Relaxed structures: Ir5InAl4

In Ir5InAl4, every Ir atom was replaced by Ru, Rh or Pt. Each began in the structure of Ir5InAl4, and the atoms and the lattice relaxed within its symmetry.

Ir5InAl4 (P4/mmm), relaxed in r2SCAN (our DFT code):
{"group": "P4/mmm", "cell": {"a": 2.98, "c": 15.885}, "sites": [["Al", "2h", 0.5, 0.5, 0.0954], ["Al", "2h", 0.5, 0.5, 0.2871], ["In", "1d", 0.5, 0.5, 0.5], ["Ir", "1a", 0, 0, 0], ["Ir", "2g", 0, 0, 0.1882], ["Ir", "2g", 0, 0, 0.3773]]}

Ir5InAl4 (P4/mmm), relaxed in PBEsol (our DFT code):
{"group": "P4/mmm", "cell": {"a": 2.973, "c": 15.863}, "sites": [["Al", "2h", 0.5, 0.5, 0.0955], ["Al", "2h", 0.5, 0.5, 0.2874], ["In", "1d", 0.5, 0.5, 0.5], ["Ir", "1a", 0, 0, 0], ["Ir", "2g", 0, 0, 0.1886], ["Ir", "2g", 0, 0, 0.3781]]}

Ir5InAl4 (P4/mmm), relaxed in LDA (VASP):
{"group": "P4/mmm", "cell": {"a": 2.961, "c": 15.79}, "sites": [["Al", "2h", 0.5, 0.5, 0.0955], ["Al", "2h", 0.5, 0.5, 0.2875], ["In", "1d", 0.5, 0.5, 0.5], ["Ir", "1a", 0, 0, 0], ["Ir", "2g", 0, 0, 0.1888], ["Ir", "2g", 0, 0, 0.3785]]}

Ir5InAl4 (P4/mmm), relaxed in r2SCAN-L (VASP):
{"group": "P4/mmm", "cell": {"a": 2.991, "c": 16.0}, "sites": [["Al", "2h", 0.5, 0.5, 0.0952], ["Al", "2h", 0.5, 0.5, 0.2866], ["In", "1d", 0.5, 0.5, 0.5], ["Ir", "1a", 0, 0, 0], ["Ir", "2g", 0, 0, 0.1878], ["Ir", "2g", 0, 0, 0.3767]]}

Ir5InAl4 (P4/mmm), relaxed in HSE06 (our DFT code):
{"group": "P4/mmm", "cell": {"a": 2.978, "c": 15.776}, "sites": [["Al", "2h", 0.5, 0.5, 0.0958], ["Al", "2h", 0.5, 0.5, 0.2882], ["In", "1d", 0.5, 0.5, 0.5], ["Ir", "1a", 0, 0, 0], ["Ir", "2g", 0, 0, 0.1881], ["Ir", "2g", 0, 0, 0.3766]]}

Ru5InAl4 (P4/mmm), relaxed in r2SCAN (our DFT code):
{"group": "P4/mmm", "cell": {"a": 3.016, "c": 15.286}, "sites": [["Al", "2h", 0.5, 0.5, 0.0965], ["Al", "2h", 0.5, 0.5, 0.2891], ["In", "1d", 0.5, 0.5, 0.5], ["Ru", "1a", 0, 0, 0], ["Ru", "2g", 0, 0, 0.1927], ["Ru", "2g", 0, 0, 0.3849]]}

Ru5InAl4 (P4/mmm), relaxed in LDA (VASP):
{"group": "P4/mmm", "cell": {"a": 2.991, "c": 15.159}, "sites": [["Al", "2h", 0.5, 0.5, 0.0966], ["Al", "2h", 0.5, 0.5, 0.2895], ["In", "1d", 0.5, 0.5, 0.5], ["Ru", "1a", 0, 0, 0], ["Ru", "2g", 0, 0, 0.1928], ["Ru", "2g", 0, 0, 0.3852]]}

Ru5InAl4 (P4/mmm), relaxed in r2SCAN-L (VASP):
{"group": "P4/mmm", "cell": {"a": 3.026, "c": 15.366}, "sites": [["Al", "2h", 0.5, 0.5, 0.0959], ["Al", "2h", 0.5, 0.5, 0.288], ["In", "1d", 0.5, 0.5, 0.5], ["Ru", "1a", 0, 0, 0], ["Ru", "2g", 0, 0, 0.192], ["Ru", "2g", 0, 0, 0.3837]]}

Rh5InAl4 (P4/mmm), relaxed in PBEsol (our DFT code):
{"group": "P4/mmm", "cell": {"a": 2.964, "c": 15.674}, "sites": [["Al", "2h", 0.5, 0.5, 0.0959], ["Al", "2h", 0.5, 0.5, 0.2886], ["In", "1d", 0.5, 0.5, 0.5], ["Rh", "1a", 0, 0, 0], ["Rh", "2g", 0, 0, 0.1895], ["Rh", "2g", 0, 0, 0.3796]]}

Rh5InAl4 (P4/mmm), relaxed in LDA (VASP):
{"group": "P4/mmm", "cell": {"a": 2.946, "c": 15.581}, "sites": [["Al", "2h", 0.5, 0.5, 0.096], ["Al", "2h", 0.5, 0.5, 0.2887], ["In", "1d", 0.5, 0.5, 0.5], ["Rh", "1a", 0, 0, 0], ["Rh", "2g", 0, 0, 0.1897], ["Rh", "2g", 0, 0, 0.3799]]}

Rh5InAl4 (P4/mmm), relaxed in r2SCAN-L (VASP):
{"group": "P4/mmm", "cell": {"a": 2.983, "c": 15.801}, "sites": [["Al", "2h", 0.5, 0.5, 0.0958], ["Al", "2h", 0.5, 0.5, 0.2879], ["In", "1d", 0.5, 0.5, 0.5], ["Rh", "1a", 0, 0, 0], ["Rh", "2g", 0, 0, 0.189], ["Rh", "2g", 0, 0, 0.3784]]}

Pt5InAl4 (P4/mmm), relaxed in PBEsol (our DFT code):
{"group": "P4/mmm", "cell": {"a": 3.14, "c": 15.215}, "sites": [["Al", "2h", 0.5, 0.5, 0.0952], ["Al", "2h", 0.5, 0.5, 0.2879], ["In", "1d", 0.5, 0.5, 0.5], ["Pt", "1a", 0, 0, 0], ["Pt", "2g", 0, 0, 0.1865], ["Pt", "2g", 0, 0, 0.3745]]}

Pt5InAl4 (P4/mmm), relaxed in LDA (VASP):
{"group": "P4/mmm", "cell": {"a": 3.124, "c": 15.128}, "sites": [["Al", "2h", 0.5, 0.5, 0.0953], ["Al", "2h", 0.5, 0.5, 0.2882], ["In", "1d", 0.5, 0.5, 0.5], ["Pt", "1a", 0, 0, 0], ["Pt", "2g", 0, 0, 0.1867], ["Pt", "2g", 0, 0, 0.3749]]}

Pt5InAl4 (P4/mmm), relaxed in r2SCAN-L (VASP):
{"group": "P4/mmm", "cell": {"a": 3.161, "c": 15.355}, "sites": [["Al", "2h", 0.5, 0.5, 0.0948], ["Al", "2h", 0.5, 0.5, 0.2872], ["In", "1d", 0.5, 0.5, 0.5], ["Pt", "1a", 0, 0, 0], ["Pt", "2g", 0, 0, 0.1859], ["Pt", "2g", 0, 0, 0.3734]]}

Pt5InAl4 (P4/mmm), relaxed in HSE06 (our DFT code):
{"group": "P4/mmm", "cell": {"a": 3.145, "c": 15.268}, "sites": [["Al", "2h", 0.5, 0.5, 0.0953], ["Al", "2h", 0.5, 0.5, 0.288], ["In", "1d", 0.5, 0.5, 0.5], ["Pt", "1a", 0, 0, 0], ["Pt", "2g", 0, 0, 0.1857], ["Pt", "2g", 0, 0, 0.3736]]}
